Relaxed structures: ZnP2

In ZnP2, one P atom in 32 (site 1 of 4) was replaced by Be, Pd or Bi. All runs used one cell of 48 atoms, in which the atoms and the lattice relaxed.

ZnP2 (P21/c), relaxed in HSE12 (our DFT code):
{"group": "P2_1/c", "cell": {"a": 8.858, "b": 7.303, "c": 7.565, "beta": 102.33}, "sites": [["P", "4e", 0.0789, 0.7441, 0.8954], ["P", "4e", 0.2349, 0.5205, 0.4419], ["P", "4e", 0.242, 0.5174, 0.9265], ["P", "4e", 0.3734, 0.5732, 0.716], ["Zn", "4e", 0.0813, 0.2465, 0.3943], ["Zn", "4e", 0.393, 0.5957, 0.2247]]}

ZnP2 (P21/c), relaxed in vdW-DF-cx (SIESTA):
{"group": "P2_1/c", "cell": {"a": 8.851, "b": 7.267, "c": 7.551, "beta": 102.3}, "sites": [["P", "4e", 0.0766, 0.7422, 0.8955], ["P", "4e", 0.2352, 0.5173, 0.4377], ["P", "4e", 0.2439, 0.5119, 0.9306], ["P", "4e", 0.3773, 0.5724, 0.7161], ["Zn", "4e", 0.0799, 0.2476, 0.3933], ["Zn", "4e", 0.3924, 0.5989, 0.2248]]}

Be substituting for P (site 1 of 4) in ZnP2 (P21/c), 1 in 32, relaxed in r2SCAN (our DFT code):
48
Lattice="7.3608 0.0097 7.21 -1.5618 7.3296 7.1356 -1.5549 -7.3019 7.1095" pbc="T T T"
P 0.096 -1.786 2.542
Zn 0.164 1.821 2.827
P 1.464 -0.137 3.016
Zn 2.351 -0.705 5.16
P 4.283 0.598 5.599
Zn -0.569 -5.473 6.405
P -0.724 -1.853 6.377
Zn -0.572 1.86 6.404
Be -0.356 5.455 6.488
P 0.679 -3.508 6.634
P 0.611 -0.15 6.708
P 0.762 3.725 6.674
P 5.105 0.149 7.6
P 1.401 -0.526 8.733
Zn 1.651 4.422 8.743
Zn 1.572 -2.921 8.771
Zn 3.358 0.735 9.142
P 3.546 -4.163 9.186
P 3.552 3.136 9.207
Zn -1.404 1.84 9.94
P -1.581 -1.783 10.185
P -0.152 3.829 10.195
P -0.181 -3.476 10.308
P -0.127 -0.109 10.264
P 4.434 -3.757 11.169
P 4.355 0.122 11.241
P 4.371 3.526 11.209
Zn 5.757 -1.79 11.397
P 5.699 1.818 11.522
Zn 5.487 5.496 11.986
P 0.64 4.214 12.224
P 0.722 -3.128 12.283
Zn 0.842 -0.722 12.354
Zn 2.661 -4.315 12.663
P 2.799 0.5 12.75
Zn 2.567 2.901 12.67
P -0.87 -0.066 13.84
Zn 4.894 5.516 14.582
P 3.56 -3.745 14.819
P 3.621 0.157 14.769
P 3.506 3.569 14.778
P 4.901 -5.453 15.045
P 4.902 1.907 15.047
Zn 4.903 -1.823 15.197
P -0.036 -0.464 15.818
Zn 1.858 0.773 16.29
P 2.762 0.155 18.401
P 4.15 1.829 18.651

Be substituting for P (site 1 of 4) in ZnP2 (P21/c), 1 in 32, relaxed in PBEsol (our DFT code):
48
Lattice="7.3243 0.0104 7.1587 -1.5497 7.293 7.0812 -1.5431 -7.2643 7.0541" pbc="T T T"
P 0.09 -1.775 2.501
Zn 0.169 1.813 2.805
P 1.456 -0.134 2.997
Zn 2.347 -0.704 5.12
P 4.258 0.602 5.553
P -0.726 -1.844 6.326
Zn -0.56 -5.441 6.356
Zn -0.563 1.843 6.358
Be -0.358 5.424 6.452
P 0.68 -3.493 6.594
P 0.616 -0.148 6.649
P 0.756 3.7 6.637
P 5.075 0.142 7.554
Zn 1.571 -2.904 8.709
P 1.402 -0.532 8.672
Zn 1.656 4.409 8.681
P 3.523 -4.148 9.118
Zn 3.337 0.734 9.075
P 3.531 3.113 9.138
Zn -1.386 1.833 9.861
P -1.584 -1.774 10.119
P -0.142 3.809 10.102
P -0.176 -3.459 10.224
P -0.125 -0.106 10.2
P 4.415 -3.73 11.095
P 4.339 0.117 11.148
P 4.353 3.518 11.135
Zn 5.735 -1.78 11.305
P 5.682 1.811 11.44
Zn 5.466 5.471 11.907
P 0.649 4.201 12.128
P 0.727 -3.106 12.196
Zn 0.849 -0.724 12.263
Zn 2.653 -4.294 12.565
Zn 2.555 2.886 12.57
P 2.782 0.506 12.651
P -0.864 -0.065 13.724
Zn 4.868 5.491 14.468
P 3.547 -3.719 14.697
P 3.604 0.152 14.667
P 3.492 3.56 14.655
P 4.887 -5.426 14.932
P 4.888 1.9 14.933
Zn 4.88 -1.812 15.09
P -0.018 -0.465 15.695
Zn 1.857 0.776 16.168
P 2.762 0.148 18.254
P 4.146 1.823 18.513

Be substituting for P (site 1 of 4) in ZnP2 (P21/c), 1 in 32, relaxed in r2SCAN+rVV10 (our DFT code):
48
Lattice="7.3446 0.01 7.1815 -1.5544 7.3015 7.1037 -1.5476 -7.2734 7.0771" pbc="T T T"
P 0.095 -1.778 2.523
Zn 0.166 1.815 2.814
P 1.461 -0.133 3.006
Zn 2.35 -0.706 5.138
P 4.271 0.594 5.574
P -0.722 -1.847 6.349
Zn -0.566 -5.453 6.376
Zn -0.568 1.851 6.375
Be -0.352 5.432 6.464
P 0.681 -3.499 6.61
P 0.614 -0.146 6.675
P 0.767 3.704 6.652
P 5.09 0.143 7.574
Zn 1.575 -2.906 8.734
P 1.402 -0.521 8.696
Zn 1.658 4.413 8.709
P 3.537 -4.142 9.149
Zn 3.347 0.736 9.103
P 3.544 3.127 9.169
Zn -1.394 1.835 9.894
P -1.577 -1.774 10.145
P -0.145 3.812 10.144
P -0.122 -0.104 10.225
P -0.176 -3.464 10.258
P 4.428 -3.738 11.127
P 4.349 0.117 11.188
P 4.363 3.518 11.166
Zn 5.749 -1.783 11.346
P 5.691 1.812 11.474
Zn 5.479 5.475 11.941
P 0.728 -3.12 12.228
P 0.646 4.195 12.169
Zn 0.851 -0.725 12.299
Zn 2.659 -4.3 12.607
Zn 2.56 2.885 12.613
P 2.795 0.494 12.694
P -0.859 -0.064 13.774
Zn 4.887 5.495 14.518
P 3.616 0.154 14.71
P 3.5 3.563 14.709
P 3.556 -3.725 14.751
P 4.895 -5.432 14.98
P 4.896 1.903 14.982
Zn 4.895 -1.814 15.136
P -0.024 -0.457 15.749
Zn 1.859 0.777 16.219
P 2.763 0.149 18.316
P 4.15 1.821 18.57

Be substituting for P (site 1 of 4) in ZnP2 (P21/c), 1 in 32, relaxed in HSE06 (our DFT code):
48
Lattice="7.4044 0.0111 7.2497 -1.5719 7.3777 7.1772 -1.5636 -7.3456 7.1469" pbc="T T T"
P 0.117 -1.797 2.559
Zn 0.162 1.829 2.844
P 1.478 -0.148 3.022
Zn 2.369 -0.705 5.191
P 4.325 0.603 5.637
Zn -0.576 -5.503 6.437
P -0.714 -1.863 6.413
Zn -0.58 1.878 6.436
Be -0.344 5.491 6.528
P 0.685 -3.517 6.658
P 0.766 3.756 6.702
P 0.61 -0.158 6.755
P 5.14 0.166 7.636
Zn 1.586 -2.94 8.819
P 1.393 -0.529 8.776
Zn 1.661 4.451 8.791
P 3.584 -4.188 9.238
Zn 3.371 0.74 9.191
P 3.586 3.157 9.26
Zn -1.417 1.851 9.994
P -1.57 -1.792 10.246
P -0.126 -0.119 10.311
P -0.157 3.865 10.263
P -0.182 -3.486 10.375
P 4.464 -3.79 11.218
P 4.373 0.133 11.314
P 4.399 3.538 11.261
Zn 5.799 -1.796 11.457
P 5.71 1.827 11.581
Zn 5.526 5.531 12.048
P 0.714 -3.144 12.348
P 0.628 4.246 12.289
Zn 0.847 -0.721 12.428
Zn 2.674 -4.338 12.731
Zn 2.578 2.925 12.741
P 2.829 0.509 12.827
P -0.883 -0.069 13.925
Zn 4.928 5.555 14.673
P 3.649 0.173 14.842
P 3.578 -3.773 14.912
P 3.525 3.587 14.871
P 4.912 -5.479 15.124
P 4.914 1.926 15.125
Zn 4.942 -1.833 15.285
P -0.049 -0.463 15.901
Zn 1.865 0.781 16.377
P 2.773 0.171 18.513
P 4.154 1.843 18.75

Pd substituting for P (site 1 of 4) in ZnP2 (P21/c), 1 in 32, spin-polarized, relaxed in r2SCAN (our DFT code):
48
Lattice="7.2136 0.0413 7.3342 -1.5898 7.3462 7.3505 -1.6114 -7.2896 7.2897" pbc="T T T"
P 0.067 -1.776 2.836
Zn 0.106 1.815 2.903
P 1.449 -0.11 3.136
Zn 2.298 -0.693 5.304
P 4.24 0.572 5.746
P -0.763 -1.816 6.536
Zn -0.703 1.862 6.54
Zn -0.696 -5.374 6.565
Pd -0.643 5.665 6.57
P 0.631 -3.466 6.791
P 0.591 3.764 6.79
P 0.567 -0.108 6.883
P 5.039 0.195 7.766
P 1.349 -0.51 8.919
Zn 1.473 4.427 8.922
Zn 1.501 -2.914 8.962
Zn 3.286 0.75 9.348
P 3.446 -4.164 9.394
P 3.417 3.156 9.384
P -1.553 -1.784 10.237
Zn -1.489 1.841 10.22
P -0.224 -3.494 10.54
P -0.166 -0.098 10.478
P -0.218 3.839 10.545
P 4.257 -3.753 11.413
P 4.204 3.519 11.428
P 4.168 0.162 11.505
Zn 5.524 -1.754 11.727
P 5.563 1.822 11.758
P 0.532 -3.11 12.586
Zn 0.691 -0.697 12.649
P 0.565 4.248 12.58
Zn 2.504 -4.31 12.981
Zn 2.477 2.955 13.01
P 2.649 0.557 13.063
P -0.855 0.168 14.26
P 3.446 0.2 15.106
P 3.358 -3.72 15.154
P 3.364 3.567 15.164
P 4.757 -5.378 15.405
Zn 4.706 -1.793 15.426
P 4.778 1.919 15.427
Zn 4.624 5.519 15.457
P -0.196 -0.431 16.254
Zn 1.744 0.778 16.718
P 2.606 0.215 18.893
Zn 3.82 -1.792 18.985
P 4.004 1.885 19.122

Pd substituting for P (site 1 of 4) in ZnP2 (P21/c), 1 in 32, spin-polarized, relaxed in r2SCAN+rVV10 (our DFT code):
48
Lattice="7.1958 0.0439 7.306 -1.5819 7.3187 7.3212 -1.6055 -7.2593 7.257" pbc="T T T"
P 0.066 -1.769 2.816
Zn 0.109 1.809 2.892
P 1.446 -0.106 3.128
Zn 2.296 -0.693 5.284
P 4.226 0.569 5.724
Zn -0.695 -5.351 6.539
P -0.762 -1.804 6.506
Zn -0.699 1.858 6.513
Pd -0.626 5.675 6.539
P 0.629 -3.453 6.767
P 0.579 3.76 6.764
P 0.57 -0.1 6.85
P 5.025 0.19 7.74
Zn 1.501 -2.899 8.925
P 1.35 -0.505 8.882
Zn 1.473 4.414 8.884
Zn 3.276 0.75 9.308
P 3.405 3.147 9.345
P 3.436 -4.144 9.355
P -1.551 -1.775 10.197
Zn -1.48 1.837 10.178
P -0.162 -0.092 10.44
P -0.22 -3.482 10.492
P -0.211 3.822 10.497
P 4.246 -3.732 11.37
P 4.19 3.508 11.386
P 4.16 0.157 11.453
Zn 5.512 -1.747 11.674
P 5.551 1.816 11.711
P 0.533 -3.099 12.535
P 0.569 4.23 12.529
Zn 0.699 -0.7 12.594
Zn 2.498 -4.293 12.927
P 2.643 0.552 13.008
Zn 2.469 2.939 12.957
P -0.819 0.196 14.203
P 3.438 0.197 15.049
P 3.351 -3.697 15.087
P 3.357 3.559 15.096
P 4.747 -5.353 15.343
Zn 4.696 -1.782 15.365
P 4.77 1.914 15.365
Zn 4.624 5.498 15.379
P -0.183 -0.425 16.193
Zn 1.747 0.779 16.654
P 2.607 0.213 18.816
Zn 3.813 -1.788 18.917
P 4.002 1.881 19.045

Pd substituting for P (site 1 of 4) in ZnP2 (P21/c), 1 in 32, spin-polarized, relaxed in HSE06 (our DFT code):
48
Lattice="7.2597 0.0477 7.3748 -1.5956 7.3935 7.3931 -1.624 -7.3323 7.3262" pbc="T T T"
P 0.09 -1.784 2.856
Zn 0.102 1.824 2.92
P 1.465 -0.118 3.144
Zn 2.318 -0.691 5.337
P 4.288 0.577 5.783
Zn -0.706 -5.398 6.602
P -0.746 -1.823 6.574
Zn -0.713 1.886 6.576
Pd -0.643 5.732 6.588
P 0.641 -3.475 6.818
P 0.573 3.822 6.811
P 0.569 -0.112 6.933
P 5.08 0.209 7.801
Zn 1.516 -2.932 9.014
P 1.343 -0.513 8.964
Zn 1.481 4.457 8.965
P 3.487 -4.185 9.449
Zn 3.303 0.753 9.398
P 3.452 3.175 9.432
P -1.54 -1.792 10.292
Zn -1.503 1.852 10.277
P -0.162 -0.105 10.525
P -0.227 -3.504 10.611
P -0.218 3.874 10.617
P 4.289 -3.78 11.465
P 4.228 3.53 11.472
P 4.194 0.177 11.581
Zn 5.569 -1.755 11.793
P 5.58 1.839 11.819
P 0.557 4.281 12.648
P 0.516 -3.123 12.654
Zn 0.702 -0.697 12.723
Zn 2.512 -4.331 13.048
P 2.684 0.566 13.141
Zn 2.489 2.979 13.082
P -0.859 0.169 14.353
P 3.377 -3.748 15.245
P 3.475 0.215 15.179
P 3.387 3.583 15.26
P 4.77 -5.405 15.486
Zn 4.747 -1.802 15.509
P 4.795 1.935 15.51
Zn 4.661 5.553 15.558
P -0.204 -0.428 16.345
Zn 1.756 0.788 16.809
P 2.629 0.235 19.012
Zn 3.84 -1.804 19.053
P 4.019 1.906 19.228

Pd substituting for P (site 1 of 4) in ZnP2 (P21/c), 1 in 32, spin-polarized, relaxed in HSE12 (our DFT code):
48
Lattice="7.2535 0.049 7.3675 -1.5922 7.3868 7.3851 -1.624 -7.3271 7.319" pbc="T T T"
P 0.094 -1.784 2.857
Zn 0.105 1.822 2.918
P 1.466 -0.119 3.139
Zn 2.317 -0.69 5.333
P 4.288 0.576 5.779
Zn -0.701 -5.395 6.597
P -0.742 -1.821 6.568
Zn -0.708 1.888 6.57
Pd -0.666 5.735 6.571
P 0.641 -3.471 6.81
P 0.563 3.833 6.802
P 0.569 -0.113 6.927
P 5.079 0.211 7.791
Zn 1.515 -2.931 9.006
P 1.342 -0.512 8.954
Zn 1.48 4.451 8.953
P 3.486 -4.183 9.442
Zn 3.302 0.751 9.388
P 3.451 3.171 9.421
P -1.533 -1.791 10.28
Zn -1.5 1.849 10.267
P -0.159 -0.107 10.513
P -0.227 -3.501 10.604
P -0.216 3.871 10.609
P 4.285 -3.778 11.453
P 4.225 3.523 11.456
P 4.192 0.179 11.571
Zn 5.564 -1.754 11.783
P 5.576 1.838 11.808
P 0.511 -3.118 12.643
P 0.557 4.276 12.636
Zn 0.705 -0.695 12.711
Zn 2.506 -4.326 13.036
P 2.686 0.566 13.128
Zn 2.488 2.977 13.068
P -0.861 0.159 14.339
P 3.374 -3.746 15.231
P 3.475 0.216 15.162
P 3.385 3.577 15.248
P 4.765 -5.399 15.471
Zn 4.744 -1.8 15.491
P 4.791 1.932 15.495
Zn 4.65 5.547 15.555
P -0.203 -0.431 16.328
Zn 1.754 0.785 16.791
Zn 3.83 -1.805 19.011
P 2.63 0.237 18.995
P 4.016 1.905 19.21

Bi substituting for P (site 1 of 4) in ZnP2 (P21/c), 1 in 32, relaxed in r2SCAN (our DFT code):
48
Lattice="7.2349 0.0104 7.4112 -1.6207 7.3136 7.4226 -1.6219 -7.294 7.4029" pbc="T T T"
Zn 0.093 1.814 2.92
P 0.047 -1.755 3.014
P 1.465 -0.099 3.175
Zn 2.295 -0.691 5.368
P 4.264 0.542 5.806
Zn -0.709 -5.424 6.638
P -0.764 -1.871 6.643
Zn -0.708 1.823 6.623
Bi -0.953 5.383 6.62
P 0.644 -3.516 6.875
P 0.844 3.582 6.911
P 0.55 -0.154 6.975
P 5.014 0.188 7.872
P 1.352 -0.534 9.016
Zn 1.487 -2.944 9.072
Zn 1.498 4.376 9.085
P 3.427 -4.202 9.536
Zn 3.282 0.727 9.458
P 3.435 3.108 9.499
P -1.544 -1.776 10.273
Zn -1.529 1.818 10.33
P -0.169 -0.107 10.574
P -0.239 -3.501 10.668
P -0.258 3.817 10.687
P 4.222 3.513 11.516
P 4.28 -3.783 11.552
P 4.18 0.152 11.653
Zn 5.519 -1.773 11.942
P 5.59 1.816 11.89
P 0.599 -3.116 12.696
P 0.541 4.208 12.726
Zn 0.702 -0.691 12.775
Zn 2.549 -4.337 13.13
P 2.658 0.564 13.214
Zn 2.501 2.973 13.161
P -0.916 0.022 14.415
P 3.348 -3.75 15.348
P 3.444 0.181 15.268
P 3.3 3.545 15.392
P 4.759 -5.413 15.597
Zn 4.712 -1.825 15.574
P 4.769 1.914 15.602
Zn 4.464 5.495 15.883
P -0.242 -0.507 16.449
Zn 1.688 0.729 16.89
Zn 3.799 -1.781 18.994
P 2.539 0.178 19.055
P 3.982 1.802 19.318

Bi substituting for P (site 1 of 4) in ZnP2 (P21/c), 1 in 32, relaxed in PBEsol (our DFT code):
48
Lattice="7.1877 0.0235 7.3654 -1.6069 7.2785 7.3865 -1.6231 -7.2511 7.3557" pbc="T T T"
Zn 0.098 1.808 2.904
P 0.031 -1.737 3.005
P 1.459 -0.091 3.16
Zn 2.28 -0.679 5.336
P 4.229 0.555 5.771
Zn -0.712 -5.392 6.593
P -0.776 -1.863 6.609
Zn -0.704 1.819 6.585
Bi -0.955 5.338 6.598
P 0.634 -3.501 6.841
P 0.542 -0.147 6.919
P 0.853 3.552 6.88
P 4.977 0.203 7.835
Zn 1.469 -2.921 9.016
P 1.342 -0.532 8.959
Zn 1.486 4.363 9.035
Zn 3.253 0.729 9.401
P 3.404 3.091 9.443
P 3.389 -4.178 9.477
P -1.554 -1.754 10.217
Zn -1.517 1.818 10.27
P -0.169 -0.093 10.524
P -0.247 -3.477 10.598
P -0.256 3.802 10.617
P 4.248 -3.745 11.485
P 4.192 3.507 11.459
P 4.148 0.166 11.572
P 5.565 1.818 11.821
Zn 5.468 -1.748 11.876
P 0.6 -3.077 12.62
Zn 0.697 -0.674 12.702
P 0.541 4.207 12.654
Zn 2.532 -4.301 13.049
P 2.634 0.585 13.138
Zn 2.486 2.975 13.087
P -0.922 0.027 14.317
P 3.314 -3.709 15.248
P 3.415 0.199 15.19
P 3.273 3.549 15.297
P 4.73 -5.363 15.501
Zn 4.665 -1.798 15.486
P 4.747 1.926 15.51
Zn 4.42 5.485 15.809
P -0.237 -0.499 16.348
Zn 1.674 0.736 16.79
Zn 3.758 -1.756 18.887
P 2.515 0.193 18.938
P 3.964 1.809 19.205

Bi substituting for P (site 1 of 4) in ZnP2 (P21/c), 1 in 32, relaxed in vdW-DF-cx (SIESTA):
48
Lattice="7.2658 0.0136 7.4236 -1.6237 7.3189 7.4344 -1.628 -7.2967 7.4113" pbc="T T T"
Zn 0.083 1.822 2.913
P 0.049 -1.733 3.042
P 1.495 -0.065 3.192
Zn 2.305 -0.705 5.38
P 4.263 0.543 5.819
Zn -0.727 -5.43 6.634
Zn -0.724 1.822 6.619
P -0.771 -1.892 6.667
Bi -0.96 5.348 6.656
P 0.664 -3.545 6.896
P 0.883 3.541 6.937
P 0.554 -0.145 6.963
P 5.031 0.187 7.901
Zn 6.104 -1.812 8.512
P 1.376 -0.532 9.02
Zn 1.496 -2.927 9.083
Zn 1.503 4.403 9.101
Zn 3.296 0.741 9.468
P 3.429 3.116 9.515
P 3.42 -4.201 9.556
P -1.547 -1.755 10.296
Zn -1.54 1.827 10.328
P -0.144 -0.073 10.608
P -0.232 -3.509 10.662
P -0.251 3.811 10.682
P 4.233 3.526 11.55
P 4.301 -3.769 11.582
P 4.186 0.128 11.655
P 5.618 1.807 11.9
Zn 5.551 -1.775 11.979
P 0.626 -3.115 12.705
P 0.567 4.212 12.738
Zn 0.714 -0.707 12.797
Zn 2.567 -4.352 13.142
P 2.656 0.566 13.236
Zn 2.514 2.962 13.176
P -0.92 0.028 14.409
P 3.46 0.178 15.306
P 3.345 -3.716 15.353
P 3.293 3.578 15.401
P 4.785 -5.39 15.61
Zn 4.742 -1.815 15.613
P 4.797 1.94 15.615
P -0.218 -0.499 16.46
Zn 1.707 0.742 16.91
Zn 3.83 -1.783 19.034
P 2.542 0.162 19.071
P 4.013 1.795 19.339
